CaTeF6 (Fm-3m)

The starting structure is a calculated one, made by putting other elements into a structure from the Materials Project or the Crystallography Open Database and relaxing it with the learned potential PET-OMat.

VASP relaxed the cell in HSE06, with PBE PAW potentials (F, Ca_sv, Te_GW), a 520 eV cutoff, Gaussian smearing of 0.02 eV, 25% exact exchange screened at 0.2 1/Å, and energies, forces and stresses corrected to twice the k-points along each axis by r2SCAN's change. A copy was also relaxed with r2SCAN (VASP) and the machine-learned potential SevenNet-0.

Computing times, on virtual CPUs of a shared Intel Xeon server
Method | k-points | One run
HSE06 (VASP) | 4×4×4 | not given
r2SCAN (VASP) | 5×5×5 | not given
r2SCAN+D3(BJ) (GPAW) | 5×5×5 | 3.3 min on 2 CPUs
DD-r2SCANH (VASP) | 3×3×3 | not given
HSE06+BSE (VASP) | 6×6×6 | not given
SevenNet-0 | n/a | under 1 s on 1 CPU
One run is the wall time to compute the 8-atom cell from scratch, at fixed geometry with those k-points, plus any analysis of its bands, orbitals and charges, which differs between methods. One run of DD-r2SCANH (VASP) leaves out the run for its permittivity. Semilocal runs correct the energies, forces and stresses of HSE06 (VASP) for a coarse k-mesh, and a single run's time leaves them out. The time of a method with +BSE in its name includes its semilocal bands and screening, but not the run whose gap it borrows.

Spin-orbit coupling is left out of the properties listed below, though the crystal holds Te.

The crystal is cubic (Fm-3m). Its primitive cell in extended XYZ format, in Å:
8
Lattice="0 4.3342 4.3342 4.3342 0 4.3342 4.3342 4.3342 0" pbc="T T T"
F 2.27 4.334 4.334
F 6.399 4.334 4.334
F 4.334 2.27 4.334
F 4.334 6.399 4.334
F 4.334 4.334 2.27
F 4.334 4.334 6.399
Ca 0 0 0
Te 4.334 4.334 4.334

At 0 K, PBEsol in the program VASP finds it unstable, with imaginary vibration at the zone centre (down to 30i cm⁻¹).

Property | HSE06 | r2SCAN | SevenNet-0
Band gap (eV) | 5.76 | 4.88 | n/a
Formation energy (eV/atom) | −2.820 | −2.915 | −2.719
Volume per atom (Å³) | 20.35 | 20.28 | 20.83
Bulk modulus (GPa) | n/a | n/a | 58
Harmonic-mean electron mass (m_e) | n/a | 1.159 | n/a
Harmonic-mean hole mass (m_e) | n/a | 1.40 | n/a

In HSE06 the gap is direct; the valence edge is mainly F p and Te s; the conduction edge is mainly Te p and F p. The hybrid DD-r2SCANH in the program VASP disagrees on the band gap, giving 8.40 eV. Excitons were added by the Bethe-Salpeter equation (HSE06+BSE, in VASP), on PBEsol bands moved rigidly to the gap of HSE06. In tests, such excitons' binding energies lay up to 35% above those of published calculations. The ions are held still. In a polar crystal their screening weakens the real binding, at times severalfold if it is well under 1 eV. The equation's k-mesh and limited bands can put its refractive index 5% off, or 10% near the absorption edge. HSE06's gap is often 1 to 3 eV too narrow in a wide-gap crystal, and about 1 eV in a thin film, which puts the excitons too low by as much, and an index up to 15% too high. In HSE06+BSE, the lowest direct exciton's binding energy is 1.76 eV, the lowest bright exciton's energy is 4.01 eV and the mean refractive index at 589 nm is 1.62. The binding energy counts from the smallest direct gap, and that exciton is bright.